Relaxed structures: MnNi2Sn

A uniaxial stress strained MnNi2Sn along [110]. Positive strain is tensile. The atoms and the rest of the lattice relaxed, so that the only stress is the imposed one.

MnNi2Sn (Fm-3m), -2% uniaxial strain along [110], spin-polarized, relaxed in PBEsol (VASP):
{"group": "Immm", "cell": {"a": 4.132, "b": 4.165, "c": 6.139}, "sites": [["Mn", "2a", 0, 0, 0], ["Ni", "4j", 0, 0.5, 0.2509], ["Sn", "2c", 0, 0, 0.5]]}

MnNi2Sn (Fm-3m), -1% uniaxial strain along [110], spin-polarized, relaxed in PBEsol (VASP):
{"group": "Immm", "cell": {"a": 4.174, "b": 4.192, "c": 6.047}, "sites": [["Mn", "2a", 0, 0, 0], ["Ni", "4j", 0, 0.5, 0.2505], ["Sn", "2c", 0, 0, 0.5]]}

MnNi2Sn (Fm-3m), +1% uniaxial strain along [110], spin-polarized, relaxed in PBEsol (VASP):
{"group": "Immm", "cell": {"a": 4.238, "b": 4.258, "c": 5.882}, "sites": [["Mn", "2a", 0, 0, 0], ["Ni", "4j", 0, 0.5, 0.2505], ["Sn", "2c", 0, 0, 0.5]]}

MnNi2Sn (Fm-3m), +2% uniaxial strain along [110], spin-polarized, relaxed in PBEsol (VASP):
{"group": "Immm", "cell": {"a": 4.253, "b": 4.3, "c": 5.818}, "sites": [["Mn", "2a", 0, 0, 0], ["Ni", "4j", 0, 0.5, 0.2511], ["Sn", "2c", 0, 0, 0.5]]}

MnNi2Sn (Fm-3m), +2% uniaxial strain along [110], other dimensions held, spin-polarized, relaxed in PBEsol (VASP):
{"group": "Immm", "cell": {"a": 4.216, "b": 4.3, "c": 5.962}, "sites": [["Mn", "2a", 0, 0, 0], ["Ni", "4j", 0, 0.5, 0.2522], ["Sn", "2c", 0, 0, 0.5]]}
